Relaxed structures: MoSi4C5

A uniaxial stress strained MoSi4C5 along [11-20]. Positive strain is tensile. Indices refer to the conventional cell of the ordered crystal (P3m1). The atoms and the rest of the lattice relaxed, so that the only stress is the imposed one.

MoSi4C5 (P3m1), +0.8% uniaxial strain along [11-20], relaxed in PBEsol (GPAW):
{"group": "Cm", "cell": {"a": 5.345, "b": 3.118, "c": 13.083, "beta": 90.19}, "sites": [["C", "2a", 0, 0, 0.4509], ["C", "2a", 0.1665, 0.5, 0.6431], ["C", "2a", 0.3323, 0, 0.8357], ["C", "2a", 0.3338, 0, 0.2577], ["C", "2a", 0.499, 0.5, 0.0656], ["Mo", "2a", 0.335, 0, 0.9954], ["Si", "2a", 0.0005, 0, 0.5969], ["Si", "2a", 0.1665, 0.5, 0.7896], ["Si", "2a", 0.334, 0, 0.4042], ["Si", "2a", 0.4992, 0.5, 0.2107]]}

MoSi4C5 (P3m1), +1.6% uniaxial strain along [11-20], relaxed in PBEsol (GPAW):
{"group": "Cm", "cell": {"a": 5.333, "b": 3.142, "c": 13.068, "beta": 90.33}, "sites": [["C", "2a", 0.0004, 0, 0.4508], ["C", "2a", 0.1663, 0.5, 0.6431], ["C", "2a", 0.331, 0, 0.8358], ["C", "2a", 0.3347, 0, 0.2576], ["C", "2a", 0.4976, 0.5, 0.0654], ["Mo", "2a", 0.3356, 0, 0.9956], ["Si", "2a", 0.0009, 0, 0.597], ["Si", "2a", 0.1661, 0.5, 0.7898], ["Si", "2a", 0.3349, 0, 0.4043], ["Si", "2a", 0.499, 0.5, 0.2107]]}

MoSi4C5 (P3m1), +2.4% uniaxial strain along [11-20], relaxed in PBEsol (GPAW):
{"group": "Cm", "cell": {"a": 5.322, "b": 3.167, "c": 13.052, "beta": 90.46}, "sites": [["C", "2a", 0.0009, 0, 0.4508], ["C", "2a", 0.1661, 0.5, 0.6431], ["C", "2a", 0.3296, 0, 0.8358], ["C", "2a", 0.3359, 0, 0.2574], ["C", "2a", 0.4961, 0.5, 0.0652], ["Mo", "2a", 0.3358, 0, 0.9958], ["Si", "2a", 0.0014, 0, 0.5972], ["Si", "2a", 0.1656, 0.5, 0.79], ["Si", "2a", 0.3361, 0, 0.4043], ["Si", "2a", 0.499, 0.5, 0.2106]]}

MoSi4C5 (P3m1), +2.4% uniaxial strain along [11-20], other dimensions held, relaxed in PBEsol (GPAW):
{"group": "Cm", "cell": {"a": 5.357, "b": 3.167, "c": 13.098, "beta": 90.0}, "sites": [["C", "2a", 0.0009, 0, 0.4507], ["C", "2a", 0.1656, 0.5, 0.6431], ["C", "2a", 0.3294, 0, 0.836], ["C", "2a", 0.3361, 0, 0.2573], ["C", "2a", 0.4971, 0.5, 0.065], ["Mo", "2a", 0.3351, 0, 0.996], ["Si", "2a", 0.0005, 0, 0.2105], ["Si", "2a", 0.0008, 0, 0.5972], ["Si", "2a", 0.1652, 0.5, 0.7901], ["Si", "2a", 0.336, 0, 0.4042]]}
